Monoclinic Cu3AuAg6 from first principles

This crystal was derived from Au2Ag3 (Immm) by replacing 75% of the Au by Cu in an ordered pattern.

Method
The geometry is from r2SCAN (VASP, 500 eV cutoff) under symmetry constraints. Values from PBEsol (VASP) and the machine-learned potential MACE-MPA-0 follow a separate relaxation.

Computing times, on virtual CPUs of a shared Intel Xeon server
Method | k-points | One run
r2SCAN (VASP) | 7×7×7 | 3.2 min on 16 CPUs
PBEsol (VASP) | 7×7×7 | 2.3 min on 4 CPUs
MACE-MPA-0 | n/a | under 1 s on 1 CPU
One run is the wall time to compute the 10-atom cell from scratch, at fixed geometry with those k-points, plus any analysis of its bands, orbitals and charges, which differs between methods.

The density of states is a broadened average over interpolated bands, and can be 20% or more from the value at the Fermi level itself. A review of the runs doubts the density of states, as the k-mesh, or the interpolation on it, may be too coarse.

Structure
{"space_group": "C2 (No. 5)", "abc_angstrom": [4.851, 14.12, 4.848], "angles": [90, 108.94, 90], "sites": [["Ag", "2a", 0, 0.9965, 0], ["Ag", "2b", 0, 0.4976, 0.5], ["Ag", "2b", 0, 0.7005, 0.5], ["Ag", "2a", 0, 0.2001, 0], ["Ag", "2a", 0, 0.8034, 0], ["Ag", "2b", 0, 0.3058, 0.5], ["Cu", "2b", 0, 0.9012, 0.5], ["Cu", "2a", 0, 0.4033, 0], ["Cu", "2a", 0, 0.595, 0], ["Au", "2b", 0, 0.0967, 0.5]]}

Stability
At 0 K, MACE-MPA-0 finds no imaginary vibration in a supercell of 80 atoms. In r2SCAN it is unstable against its elements.

Properties
Formation energy (eV/atom): r2SCAN gives 0.068, PBEsol gives 0.058, MACE-MPA-0 gives 0.066
Volume per atom (Å³): r2SCAN gives 15.70, PBEsol gives 15.20, MACE-MPA-0 gives 16.35
Bulk modulus (GPa): MACE-MPA-0 gives 96
Density of states within 0.4 eV of E_F (states/eV per atom): r2SCAN gives 0.26, PBEsol gives 0.27

It has no band gap in r2SCAN. The force field EAM disagrees on the bulk modulus, giving 121 GPa.